Relaxed structures: Ca2Rh3CuSb4

In Ca2Rh3CuSb4, one Ca atom in 6 was replaced by Na, Cd or Hf. All runs used one cell of 30 atoms, in which the atoms and the lattice relaxed.

Ca2Rh3CuSb4 (C222), relaxed in r2SCAN:
{"group": "C222", "cell": {"a": 6.387, "b": 6.392, "c": 10.486}, "sites": [["Ca", "4k", 0.25, 0.25, 0.757], ["Cu", "2b", 0, 0.5, 0], ["Rh", "2a", 0, 0, 0], ["Rh", "4k", 0.25, 0.25, 0.3762], ["Sb", "2c", 0, 0.5, 0.5], ["Sb", "2d", 0, 0, 0.5], ["Sb", "4k", 0.25, 0.25, 0.1292]]}

Ca2Rh3CuSb4 (C222), relaxed in PBEsol:
{"group": "C222", "cell": {"a": 6.338, "b": 6.34, "c": 10.447}, "sites": [["Ca", "4k", 0.25, 0.25, 0.2423], ["Cu", "2b", 0, 0.5, 0], ["Rh", "2a", 0, 0, 0], ["Rh", "4k", 0.25, 0.25, 0.6255], ["Sb", "2c", 0, 0.5, 0.5], ["Sb", "2d", 0, 0, 0.5], ["Sb", "4k", 0.25, 0.25, 0.8711]]}

Na substituting for Ca in Ca2Rh3CuSb4 (C222), 1 in 6, relaxed in r2SCAN:
30
Lattice="4.5015 -4.5233 0 4.5067 9.0519 0 0 0 10.508" pbc="T T T"
Cu 2.29 -2.233 0.002
Cu 6.717 2.236 0.002
Cu 2.252 2.263 0.006
Sb 6.757 4.528 1.321
Sb 2.271 0.02 1.373
Sb 6.736 -0.016 1.373
Na 4.506 6.789 2.459
Ca 4.496 -2.267 2.57
Ca 4.511 2.271 2.57
Rh 6.757 4.528 3.929
Rh 2.246 0.018 3.967
Rh 2.259 4.509 3.967
Sb 6.775 2.267 5.23
Sb 6.739 6.789 5.23
Sb 4.503 0.002 5.266
Sb 2.252 2.263 5.271
Sb 4.518 4.537 5.268
Sb 8.995 4.519 5.268
Rh 4.484 -2.265 6.551
Rh 4.522 2.268 6.551
Rh 4.506 6.789 6.596
Ca 2.242 -0.012 7.948
Ca 2.263 4.539 7.948
Ca 6.757 4.528 7.974
Sb 4.518 -2.239 9.133
Sb 4.488 2.243 9.133
Sb 4.506 6.789 9.197
Rh 4.525 -4.473 10.506
Rh 4.503 0.002 10.506
Rh 4.481 4.477 10.506

Na substituting for Ca in Ca2Rh3CuSb4 (C222), 1 in 6, relaxed in PBEsol:
30
Lattice="4.4698 -4.4904 0 4.4738 8.9848 0 0 0 10.4611" pbc="T T T"
Cu 2.236 2.247 0.006
Sb 6.708 4.494 1.299
Sb 2.26 0.021 1.367
Sb 6.682 -0.018 1.367
Na 4.473 6.739 2.437
Ca 4.463 -2.252 2.56
Ca 4.479 2.255 2.56
Rh 2.222 0.012 3.936
Rh 2.25 4.481 3.936
Rh 6.708 4.494 3.891
Sb 4.471 0.001 5.231
Sb 2.236 2.247 5.242
Sb 6.732 2.252 5.212
Sb 4.489 4.508 5.25
Sb 8.927 4.48 5.25
Sb 6.684 6.735 5.212
Rh 4.452 -2.247 6.526
Rh 4.49 2.25 6.526
Rh 4.473 6.739 6.605
Ca 2.22 -0.019 7.912
Ca 2.252 4.512 7.912
Ca 6.708 4.494 7.955
Sb 4.5 -2.21 9.08
Sb 4.443 2.212 9.08
Sb 4.473 6.739 9.191
Rh 4.506 -4.414 10.459
Cu 2.304 -2.208 10.459
Rh 4.471 0.001 10.458
Cu 6.638 2.21 10.459
Rh 4.436 4.417 10.459

Cd substituting for Ca in Ca2Rh3CuSb4 (C222), 1 in 6, relaxed in r2SCAN:
30
Lattice="4.5109 -4.5065 0 4.504 9.0059 0 0 0 10.5683" pbc="T T T"
Rh 4.509 -0.002 0.041
Cu 2.253 2.251 0.019
Rh 4.437 4.63 0.065
Rh 4.573 8.877 0.065
Sb 6.761 4.501 1.283
Sb 6.713 -0.075 1.463
Sb 2.304 0.071 1.463
Cd 4.505 6.754 1.869
Ca 4.501 -2.273 2.601
Ca 4.516 2.268 2.601
Rh 6.761 4.501 3.875
Rh 6.708 -0.077 4.058
Rh 2.309 0.072 4.058
Sb 4.497 -4.489 5.242
Sb 6.76 2.257 5.217
Sb 4.521 4.484 5.242
Sb 6.761 6.744 5.217
Sb 4.509 -0.002 5.427
Sb 2.253 2.251 5.46
Rh 4.505 6.754 6.501
Rh 4.444 -2.294 6.676
Rh 4.573 2.289 6.676
Ca 2.265 0.005 8.046
Ca 6.752 -0.01 8.046
Ca 6.761 4.501 8.036
Sb 4.505 6.754 9.058
Sb 4.495 -2.304 9.273
Sb 4.523 2.299 9.273
Cu 2.182 -2.114 10.552
Cu 6.835 2.109 10.552

Cd substituting for Ca in Ca2Rh3CuSb4 (C222), 1 in 6, relaxed in PBEsol:
30
Lattice="4.4844 -4.4718 0 4.4647 8.9235 0 0 0 10.5094" pbc="T T T"
Cu 2.236 2.229 0.023
Rh 4.478 -0.007 0.05
Rh 4.364 4.593 0.059
Rh 4.572 8.789 0.059
Sb 6.71 4.455 1.197
Sb 6.658 -0.091 1.477
Sb 2.297 0.078 1.477
Cd 4.468 6.691 1.894
Ca 4.467 -2.262 2.579
Ca 4.488 2.249 2.579
Rh 6.71 4.455 3.769
Rh 6.641 -0.106 4.045
Rh 2.315 0.093 4.045
Sb 6.713 2.238 5.159
Sb 4.492 4.44 5.18
Sb 8.928 4.47 5.18
Sb 6.708 6.672 5.159
Sb 4.478 -0.007 5.444
Sb 2.236 2.229 5.488
Rh 4.468 6.691 6.455
Rh 4.388 -2.302 6.67
Rh 4.568 2.288 6.67
Ca 2.249 -0.001 8.009
Ca 6.707 -0.012 8.009
Ca 6.71 4.455 8
Sb 4.468 6.691 8.998
Sb 4.46 -2.295 9.242
Sb 4.496 2.281 9.242
Cu 2.159 -2.063 10.486
Cu 6.796 2.05 10.486

Hf substituting for Ca in Ca2Rh3CuSb4 (C222), 1 in 6, relaxed in r2SCAN:
30
Lattice="4.4896 -4.4489 0 4.4618 8.8692 0 0 0 10.719" pbc="T T T"
Cu 2.252 -2.231 0.014
Rh 4.48 -0.01 0.003
Cu 2.236 2.215 0.006
Cu 6.709 2.212 0.014
Rh 4.471 4.602 0.135
Rh 4.462 8.697 0.135
Sb 2.278 -0.021 1.44
Sb 6.683 0.002 1.44
Sb 6.711 4.425 1.483
Hf 4.466 6.65 1.868
Ca 4.475 -2.257 2.613
Ca 4.486 2.238 2.613
Rh 2.222 -0.049 4.013
Rh 6.739 0.03 4.013
Rh 6.711 4.425 4.039
Sb 4.48 -0.01 5.345
Sb 2.236 2.215 5.339
Sb 6.718 2.218 5.398
Sb 4.467 4.44 5.357
Sb 6.705 6.632 5.398
Sb 4.466 8.859 5.357
Rh 4.502 -2.23 6.717
Rh 4.459 2.211 6.717
Rh 4.466 6.65 6.727
Ca 2.268 0.01 8.168
Ca 6.692 -0.029 8.168
Ca 6.711 4.425 8.169
Sb 4.481 -2.272 9.335
Sb 4.479 2.253 9.335
Sb 4.466 6.65 9.267

Hf substituting for Ca in Ca2Rh3CuSb4 (C222), 1 in 6, relaxed in PBEsol:
30
Lattice="4.4563 -4.3909 0 4.4278 8.7526 0 0 0 10.7017" pbc="T T T"
Cu 2.219 2.186 0.002
Cu 6.669 2.182 0.007
Cu 6.652 6.551 0.007
Rh 4.434 4.519 0.134
Rh 4.431 8.605 0.134
Sb 2.263 -0.018 1.426
Sb 6.63 -0.001 1.426
Sb 6.661 4.367 1.471
Hf 4.433 6.562 1.945
Ca 4.444 -2.229 2.592
Ca 4.449 2.209 2.592
Rh 2.202 -0.076 3.971
Rh 6.692 0.056 3.971
Rh 6.661 4.367 4.005
Sb 4.447 -0.01 5.321
Sb 2.219 2.186 5.308
Sb 4.43 4.39 5.333
Sb 4.435 8.735 5.333
Sb 6.66 2.195 5.417
Sb 6.662 6.538 5.417
Rh 4.486 -2.205 6.731
Rh 4.407 2.185 6.731
Rh 4.433 6.562 6.747
Ca 2.255 0.006 8.163
Ca 6.639 -0.026 8.163
Ca 6.661 4.367 8.169
Sb 4.445 -2.258 9.323
Sb 4.449 2.239 9.323
Sb 4.433 6.562 9.267
Rh 4.447 -0.01 10.691
